Relaxed structures: K2BaSnI6

In K2BaSnI6, a fraction x of the K atoms was replaced by Rb. Every composition used one cell of 10 atoms with 2 of these sites, and the atoms and the lattice relaxed.

K2BaSnI6 (R3), relaxed in AM05 (VASP):
{"group": "R3", "cell": {"a": 8.7, "c": 22.516}, "sites": [["Ba", "3a", 0, 0, 0.7971], ["I", "9b", 0.0038, 0.3863, 0.5599], ["I", "9b", 0.0308, 0.7308, 0.3879], ["K", "3a", 0, 0, 0.0018], ["K", "3a", 0, 0, 0.5056], ["Sn", "3a", 0, 0, 0.3004]]}

K2BaSnI6 (R3), relaxed in r2SCAN+SOC (our DFT code):
{"group": "R3", "cell": {"a": 8.701, "c": 22.528}, "sites": [["Ba", "3a", 0, 0, 0.2033], ["I", "9b", 0.0462, 0.3367, 0.7731], ["I", "9b", 0.057, 0.6891, 0.2779], ["K", "3a", 0, 0, 0.0003], ["K", "3a", 0, 0, 0.4957], ["Sn", "3a", 0, 0, 0.6992]]}

K2BaSnI6 (R3), relaxed in SCAN0 (VASP):
{"group": "R3", "cell": {"a": 8.672, "c": 22.337}, "sites": [["Ba", "3a", 0, 0, 0.7961], ["I", "9b", 0.0049, 0.38, 0.5602], ["I", "9b", 0.0213, 0.7246, 0.3887], ["K", "3a", 0, 0, 0.5053], ["K", "3a", 0, 0, 0.9999], ["Sn", "3a", 0, 0, 0.3008]]}

K2BaSnI6 (R3), relaxed in rev-vdW-DF2 (CP2K):
{"group": "R3", "cell": {"a": 8.66, "c": 22.584}, "sites": [["Ba", "3a", 0, 0, 0.7959], ["I", "9b", 0.0065, 0.375, 0.5602], ["I", "9b", 0.0141, 0.7156, 0.3905], ["K", "3a", 0, 0, 0.5028], ["K", "3a", 0, 0, 0.9977], ["Sn", "3a", 0, 0, 0.3001]]}

RbKBaSnI6 (R3), relaxed in PBEsol (our DFT code):
{"group": "R3", "cell": {"a": 8.727, "c": 21.872}, "sites": [["Ba", "3a", 0, 0, 0.2032], ["I", "9b", 0.0503, 0.3367, 0.775], ["I", "9b", 0.0765, 0.7091, 0.2791], ["K", "3a", 0, 0, 0.4931], ["Rb", "3a", 0, 0, 0.9906], ["Sn", "3a", 0, 0, 0.7023]]}

RbKBaSnI6 (R3), relaxed in AM05 (VASP):
{"group": "R3", "cell": {"a": 8.807, "c": 22.422}, "sites": [["Ba", "3a", 0, 0, 0.2017], ["I", "9b", 0.0532, 0.334, 0.775], ["I", "9b", 0.0796, 0.7153, 0.2796], ["K", "3a", 0, 0, 0.4941], ["Rb", "3a", 0, 0, 0.9907], ["Sn", "3a", 0, 0, 0.7011]]}

RbKBaSnI6 (R3), relaxed in r2SCAN+SOC (our DFT code):
{"group": "R3", "cell": {"a": 8.836, "c": 22.349}, "sites": [["Ba", "3a", 0, 0, 0.2019], ["I", "9b", 0.0469, 0.334, 0.7749], ["I", "9b", 0.0749, 0.7096, 0.2792], ["K", "3a", 0, 0, 0.4946], ["Rb", "3a", 0, 0, 0.9915], ["Sn", "3a", 0, 0, 0.7012]]}

RbKBaSnI6 (R3), relaxed in SCAN0 (VASP):
{"group": "R3", "cell": {"a": 8.815, "c": 22.096}, "sites": [["Ba", "3a", 0, 0, 0.7972], ["I", "9b", 0.0039, 0.3805, 0.5586], ["I", "9b", 0.0349, 0.6249, 0.0538], ["K", "3a", 0, 0, 0.5067], ["Rb", "3a", 0, 0, 0.0089], ["Sn", "3a", 0, 0, 0.2985]]}

RbKBaSnI6 (R3), relaxed in HSE06 (our DFT code):
{"group": "R3", "cell": {"a": 8.838, "c": 22.494}, "sites": [["Ba", "3a", 0, 0, 0.2019], ["I", "9b", 0.0493, 0.3345, 0.7748], ["I", "9b", 0.0768, 0.7114, 0.2794], ["K", "3a", 0, 0, 0.4943], ["Rb", "3a", 0, 0, 0.9915], ["Sn", "3a", 0, 0, 0.701]]}

RbKBaSnI6 (R3), relaxed in rev-vdW-DF2 (CP2K):
{"group": "R3", "cell": {"a": 8.819, "c": 22.301}, "sites": [["Ba", "3a", 0, 0, 0.2026], ["I", "9b", 0.0421, 0.3377, 0.7748], ["I", "9b", 0.0693, 0.7046, 0.2781], ["K", "3a", 0, 0, 0.4956], ["Rb", "3a", 0, 0, 0.9922], ["Sn", "3a", 0, 0, 0.7025]]}

Rb2BaSnI6 (R3), relaxed in PBEsol (our DFT code):
{"group": "R3", "cell": {"a": 8.8, "c": 21.906}, "sites": [["Ba", "3a", 0, 0, 0.7953], ["I", "9b", 0.0029, 0.399, 0.5576], ["I", "9b", 0.0314, 0.621, 0.0529], ["Rb", "3a", 0, 0, 0.0102], ["Rb", "3a", 0, 0, 0.5131], ["Sn", "3a", 0, 0, 0.2981]]}

Rb2BaSnI6 (R3), relaxed in r2SCAN+SOC (our DFT code):
{"group": "R3", "cell": {"a": 8.927, "c": 22.322}, "sites": [["Ba", "3a", 0, 0, 0.2037], ["I", "9b", 0.0639, 0.3336, 0.7757], ["I", "9b", 0.0761, 0.7135, 0.2807], ["Rb", "3a", 0, 0, 0.4874], ["Rb", "3a", 0, 0, 0.99], ["Sn", "3a", 0, 0, 0.701]]}

Rb2BaSnI6 (R3), relaxed in HSE06 (our DFT code):
{"group": "R3", "cell": {"a": 8.916, "c": 22.529}, "sites": [["Ba", "3a", 0, 0, 0.7966], ["I", "9b", 0.0007, 0.3985, 0.5579], ["I", "9b", 0.029, 0.6181, 0.0525], ["Rb", "3a", 0, 0, 0.0094], ["Rb", "3a", 0, 0, 0.512], ["Sn", "3a", 0, 0, 0.2992]]}

Rb2BaSnI6 (R3), relaxed in rev-vdW-DF2 (CP2K):
{"group": "R3", "cell": {"a": 8.938, "c": 22.127}, "sites": [["Ba", "3a", 0, 0, 0.2051], ["I", "9b", 0.0606, 0.3375, 0.7761], ["I", "9b", 0.0704, 0.7077, 0.2797], ["Rb", "3a", 0, 0, 0.487], ["Rb", "3a", 0, 0, 0.9897], ["Sn", "3a", 0, 0, 0.7024]]}
